Relaxed structures: CdZnSe2

Films of CdZnSe2 with (100) faces were cut to different thicknesses. Each has the bulk's composition, and bare surfaces. Indices refer to the conventional cell of the ordered crystal (Pmn21). On the hexagonal axes of the simpler crystal in which Zn and Cd aren't told apart, (100) is of the type {11-20}. The in-plane lattice was held at the bulk's, and all atoms relaxed.

CdZnSe2 (Pmn21), relaxed in HSE06 (VASP):
{"group": "Pmn2_1", "cell": {"a": 4.166, "b": 7.306, "c": 6.812}, "sites": [["Cd", "2a", 0, 0.0918, 0.9999], ["Se", "2a", 0, 0.1025, 0.6118], ["Se", "2a", 0, 0.4339, 0.1318], ["Zn", "2a", 0, 0.4223, 0.4978]]}

CdZnSe2 (Pmn21), relaxed in optPBE-vdW (VASP):
{"group": "Pmn2_1", "cell": {"a": 4.211, "b": 7.394, "c": 6.909}, "sites": [["Cd", "2a", 0, 0.0922, 0.9998], ["Se", "2a", 0, 0.1035, 0.612], ["Se", "2a", 0, 0.4344, 0.1324], ["Zn", "2a", 0, 0.4227, 0.497]]}

The (100) surface of CdZnSe2 (Pmn21), 4.1 Å film, relaxed in HSE06 (VASP):
8
Lattice="7.306 0 0 0 6.8125 0 0 0 15.0594" pbc="T T F"
Se 6.572 0.851 6.227
Se 4.182 4.463 6.407
Cd 6.333 3.242 7.189
Zn 4.581 6.712 7.16
Zn 2.725 3.306 7.9
Cd 0.973 6.648 7.871
Se 3.124 1.057 8.652
Se 0.734 4.257 8.833

The (100) surface of CdZnSe2 (Pmn21), 4.1 Å film, relaxed in PBEsol (GPAW):
8
Lattice="7.2197 0 0 0 6.7362 0 0 0 15.0594" pbc="T T F"
Se 6.479 0.848 6.216
Se 4.145 4.41 6.398
Cd 6.269 3.205 7.219
Zn 4.519 6.635 7.177
Cd 0.951 6.573 7.841
Zn 2.701 3.267 7.882
Se 3.075 1.042 8.662
Se 0.741 4.216 8.844

The (100) surface of CdZnSe2 (Pmn21), 4.1 Å film, relaxed in r2SCAN (VASP):
8
Lattice="7.2941 0 0 0 6.789 0 0 0 15.0594" pbc="T T F"
Se 6.555 0.838 6.22
Se 4.166 4.46 6.412
Cd 6.314 3.226 7.199
Zn 4.579 6.692 7.175
Zn 2.715 3.298 7.885
Cd 0.981 6.621 7.861
Se 3.128 1.065 8.648
Se 0.74 4.233 8.839

The (100) surface of CdZnSe2 (Pmn21), 4.1 Å film, relaxed in optPBE-vdW (VASP):
8
Lattice="7.3927 0 0 0 6.909 0 0 0 15.0594" pbc="T T F"
Se 6.637 0.862 6.185
Se 4.232 4.526 6.373
Cd 6.422 3.29 7.19
Zn 4.623 6.807 7.16
Zn 2.769 3.353 7.9
Cd 0.97 6.744 7.869
Se 3.16 1.072 8.686
Se 0.756 4.316 8.874

The (100) surface of CdZnSe2 (Pmn21), 6.2 Å film, relaxed in HSE06 (VASP):
12
Lattice="7.306 0 0 0 6.8125 0 0 0 17.1187" pbc="T T F"
Se 6.706 0.744 6.258
Se 4.012 4.4 6.419
Cd 6.275 3.224 6.793
Zn 4.61 6.652 6.945
Cd 0.596 0.117 8.559
Se 3.17 1.016 8.559
Zn 3.105 3.593 8.559
Se 0.669 4.228 8.559
Zn 4.61 6.652 10.173
Cd 6.275 3.224 10.326
Se 4.012 4.4 10.7
Se 6.706 0.744 10.861

The (100) surface of CdZnSe2 (Pmn21), 6.2 Å film, relaxed in PBEsol (GPAW):
12
Lattice="7.2197 0 0 0 6.7362 0 0 0 17.1187" pbc="T T F"
Se 6.633 0.734 6.268
Se 3.955 4.355 6.43
Cd 6.185 3.18 6.855
Zn 4.57 6.574 6.999
Cd 0.568 0.12 8.559
Se 3.114 1.016 8.559
Zn 3.092 3.548 8.559
Se 0.684 4.188 8.559
Zn 4.57 6.574 10.119
Cd 6.185 3.18 10.264
Se 3.955 4.355 10.689
Se 6.633 0.734 10.85

The (100) surface of CdZnSe2 (Pmn21), 6.2 Å film, relaxed in r2SCAN (VASP):
12
Lattice="7.2941 0 0 0 6.789 0 0 0 17.1187" pbc="T T F"
Se 6.685 0.731 6.256
Se 4 4.396 6.428
Cd 6.257 3.209 6.816
Zn 4.607 6.629 6.974
Cd 0.591 0.117 8.559
Se 3.166 1.023 8.559
Zn 3.117 3.581 8.559
Se 0.69 4.207 8.559
Zn 4.607 6.629 10.145
Cd 6.257 3.209 10.303
Se 4 4.396 10.691
Se 6.685 0.731 10.862

The (100) surface of CdZnSe2 (Pmn21), 6.2 Å film, relaxed in optPBE-vdW (VASP):
12
Lattice="7.3927 0 0 0 6.909 0 0 0 17.1187" pbc="T T F"
Se 6.794 0.745 6.209
Se 4.043 4.467 6.379
Cd 6.344 3.264 6.769
Zn 4.67 6.747 6.927
Cd 0.592 0.121 8.559
Se 3.21 1.038 8.559
Zn 3.158 3.653 8.559
Se 0.684 4.288 8.559
Zn 4.67 6.747 10.191
Cd 6.344 3.264 10.35
Se 4.043 4.467 10.74
Se 6.794 0.745 10.91

The (100) surface of CdZnSe2 (Pmn21), 8.2 Å film, relaxed in HSE06 (VASP):
16
Lattice="7.306 0 0 0 6.8125 0 0 0 19.1781" pbc="T T F"
Se 6.662 0.742 6.162
Se 4.069 4.386 6.436
Cd 6.295 3.177 6.908
Zn 4.643 6.627 7.03
Cd 0.654 0.066 8.342
Zn 3.091 3.522 8.486
Se 3.169 0.991 8.577
Se 0.7 4.213 8.606
Se 6.606 0.807 10.572
Se 4.137 4.397 10.601
Zn 4.215 0.116 10.692
Cd 6.652 3.473 10.836
Zn 2.663 3.221 12.148
Cd 1.011 6.584 12.27
Se 3.237 0.98 12.742
Se 0.644 4.149 13.016

The (100) surface of CdZnSe2 (Pmn21), 8.2 Å film, relaxed in PBEsol (GPAW):
16
Lattice="7.2197 0 0 0 6.7362 0 0 0 19.1781" pbc="T T F"
Se 6.59 0.735 6.181
Se 4.017 4.335 6.465
Cd 6.211 3.129 6.988
Zn 4.605 6.547 7.081
Cd 0.63 0.073 8.358
Zn 3.076 3.481 8.512
Se 3.121 0.985 8.584
Se 0.711 4.174 8.627
Se 6.509 0.806 10.551
Se 4.099 4.353 10.594
Zn 4.144 0.113 10.666
Cd 6.589 3.441 10.82
Zn 2.615 3.179 12.098
Cd 1.009 6.497 12.19
Se 3.202 0.967 12.713
Se 0.629 4.103 12.997

The (100) surface of CdZnSe2 (Pmn21), 8.2 Å film, relaxed in r2SCAN (VASP):
16
Lattice="7.2941 0 0 0 6.789 0 0 0 19.1781" pbc="T T F"
Se 6.644 0.734 6.156
Se 4.054 4.377 6.453
Cd 6.276 3.16 6.943
Zn 4.643 6.602 7.044
Cd 0.654 0.07 8.338
Zn 3.097 3.51 8.499
Se 3.17 0.994 8.573
Se 0.714 4.196 8.619
Se 6.58 0.801 10.559
Se 4.124 4.389 10.605
Zn 4.197 0.115 10.68
Cd 6.64 3.464 10.84
Zn 2.651 3.208 12.134
Cd 1.018 6.554 12.235
Se 3.24 0.983 12.725
Se 0.65 4.129 13.022

The (100) surface of CdZnSe2 (Pmn21), 8.2 Å film, relaxed in optPBE-vdW (VASP):
16
Lattice="7.3927 0 0 0 6.909 0 0 0 19.1781" pbc="T T F"
Se 6.748 0.746 6.096
Se 4.105 4.448 6.386
Cd 6.372 3.219 6.877
Zn 4.703 6.718 6.992
Cd 0.655 0.069 8.324
Zn 3.143 3.577 8.479
Se 3.21 1.01 8.558
Se 0.717 4.274 8.599
Se 6.675 0.82 10.579
Se 4.183 4.464 10.62
Zn 4.249 0.122 10.7
Cd 6.737 3.523 10.854
Zn 2.689 3.264 12.186
Cd 1.02 6.673 12.301
Se 3.288 0.993 12.792
Se 0.645 4.201 13.082
